Relaxed structures: CdHg2S2Se

Hydrostatic pressure was applied to CdHg2S2Se. The atoms and the lattice relaxed at each pressure.

CdHg2S2Se (Cmc21), relaxed in HSE06 (VASP):
{"group": "Cmc2_1", "cell": {"a": 12.738, "b": 7.353, "c": 6.929}, "sites": [["Cd", "4a", 0, 0.3228, 0.9844], ["Hg", "8b", 0.1712, 0.1628, 0.5], ["S", "8b", 0.1677, 0.1652, 0.8715], ["Se", "4a", 0, 0.3321, 0.3688]]}

CdHg2S2Se (Cmc21), relaxed in PBEsol (VASP):
{"group": "Cmc2_1", "cell": {"a": 12.63, "b": 7.29, "c": 6.882}, "sites": [["Cd", "4a", 0, 0.3224, 0.9841], ["Hg", "8b", 0.1714, 0.1629, 0.5006], ["S", "8b", 0.1675, 0.1652, 0.8716], ["Se", "4a", 0, 0.3327, 0.3678]]}

CdHg2S2Se (Cmc21), relaxed in GAM (VASP):
{"group": "Cmc2_1", "cell": {"a": 13.05, "b": 7.546, "c": 7.127}, "sites": [["Cd", "4a", 0, 0.3198, 0.014], ["Hg", "8b", 0.1713, 0.1626, 0.5011], ["S", "8b", 0.167, 0.1657, 0.1283], ["Se", "4a", 0, 0.3347, 0.631]]}

CdHg2S2Se (Cmc21), at 1.5 GPa, relaxed in HSE06 (VASP):
{"group": "Cmc2_1", "cell": {"a": 12.627, "b": 7.289, "c": 6.874}, "sites": [["Cd", "4a", 0, 0.3226, 0.9841], ["Hg", "8b", 0.1712, 0.163, 0.5004], ["S", "8b", 0.1677, 0.165, 0.8715], ["Se", "4a", 0, 0.3323, 0.3684]]}

CdHg2S2Se (Cmc21), at 1.5 GPa, relaxed in PBEsol (VASP):
{"group": "Cmc2_1", "cell": {"a": 12.522, "b": 7.227, "c": 6.83}, "sites": [["Cd", "4a", 0, 0.3223, 0.9837], ["Hg", "8b", 0.1714, 0.1631, 0.5011], ["S", "8b", 0.1675, 0.1649, 0.8715], ["Se", "4a", 0, 0.3329, 0.3672]]}

CdHg2S2Se (Cmc21), at 1.5 GPa, relaxed in r2SCAN (VASP):
{"group": "Cmc2_1", "cell": {"a": 12.621, "b": 7.289, "c": 6.884}, "sites": [["Cd", "4a", 0, 0.323, 0.0163], ["Hg", "8b", 0.1714, 0.1632, 0.4989], ["S", "8b", 0.1673, 0.165, 0.1283], ["Se", "4a", 0, 0.3327, 0.633]]}

CdHg2S2Se (Cmc21), at 1.5 GPa, relaxed in GAM (VASP):
{"group": "Cmc2_1", "cell": {"a": 12.902, "b": 7.459, "c": 7.048}, "sites": [["Cd", "4a", 0, 0.3201, 0.0139], ["Hg", "8b", 0.1715, 0.1627, 0.5008], ["S", "8b", 0.167, 0.1654, 0.1286], ["Se", "4a", 0, 0.3344, 0.631]]}

CdHg2S2Se (Cmc21), at 3 GPa, relaxed in HSE06 (VASP):
{"group": "Cmc2_1", "cell": {"a": 12.527, "b": 7.232, "c": 6.826}, "sites": [["Cd", "4a", 0, 0.3224, 0.9838], ["Hg", "8b", 0.1712, 0.1632, 0.5009], ["S", "8b", 0.1678, 0.1647, 0.8714], ["Se", "4a", 0, 0.3325, 0.3678]]}

CdHg2S2Se (Cmc21), at 3 GPa, relaxed in PBEsol (VASP):
{"group": "Cmc2_1", "cell": {"a": 12.422, "b": 7.172, "c": 6.786}, "sites": [["Cd", "4a", 0, 0.3221, 0.9832], ["Hg", "8b", 0.1713, 0.1636, 0.5018], ["S", "8b", 0.1676, 0.1645, 0.8715], ["Se", "4a", 0, 0.3331, 0.3664]]}

CdHg2S2Se (Cmc21), at 3 GPa, relaxed in r2SCAN (VASP):
{"group": "Cmc2_1", "cell": {"a": 12.518, "b": 7.23, "c": 6.838}, "sites": [["Cd", "4a", 0, 0.3229, 0.0168], ["Hg", "8b", 0.1714, 0.1637, 0.4981], ["S", "8b", 0.1674, 0.1646, 0.1284], ["Se", "4a", 0, 0.3328, 0.6338]]}

CdHg2S2Se (Cmc21), at 3 GPa, relaxed in GAM (VASP):
{"group": "Cmc2_1", "cell": {"a": 12.769, "b": 7.377, "c": 6.989}, "sites": [["Cd", "4a", 0, 0.3211, 0.0186], ["Hg", "8b", 0.1709, 0.1638, 0.4972], ["S", "8b", 0.1675, 0.1647, 0.1279], ["Se", "4a", 0, 0.3335, 0.6349]]}

CdHg2S2Se (Cmc21), at 4.5 GPa, relaxed in HSE06 (VASP):
{"group": "Cmc2_1", "cell": {"a": 12.435, "b": 7.181, "c": 6.784}, "sites": [["Cd", "4a", 0, 0.3222, 0.0166], ["Hg", "8b", 0.1712, 0.1637, 0.4986], ["S", "8b", 0.1678, 0.1643, 0.1286], ["Se", "4a", 0, 0.3328, 0.6329]]}

CdHg2S2Se (Cmc21), at 4.5 GPa, relaxed in PBEsol (VASP):
{"group": "Cmc2_1", "cell": {"a": 12.331, "b": 7.119, "c": 6.748}, "sites": [["Cd", "4a", 0, 0.3222, 0.9827], ["Hg", "8b", 0.1713, 0.1639, 0.5025], ["S", "8b", 0.1676, 0.1642, 0.8715], ["Se", "4a", 0, 0.3331, 0.3655]]}

CdHg2S2Se (Cmc21), at 4.5 GPa, relaxed in r2SCAN (VASP):
{"group": "Cmc2_1", "cell": {"a": 12.423, "b": 7.176, "c": 6.801}, "sites": [["Cd", "4a", 0, 0.3228, 0.0174], ["Hg", "8b", 0.1714, 0.1645, 0.4972], ["S", "8b", 0.1675, 0.1639, 0.1285], ["Se", "4a", 0, 0.3329, 0.6349]]}

CdHg2S2Se (Cmc21), at 4.5 GPa, relaxed in GAM (VASP):
{"group": "Cmc2_1", "cell": {"a": 12.652, "b": 7.309, "c": 6.935}, "sites": [["Cd", "4a", 0, 0.3207, 0.0189], ["Hg", "8b", 0.1709, 0.1645, 0.4965], ["S", "8b", 0.1677, 0.164, 0.1281], ["Se", "4a", 0, 0.3338, 0.6356]]}
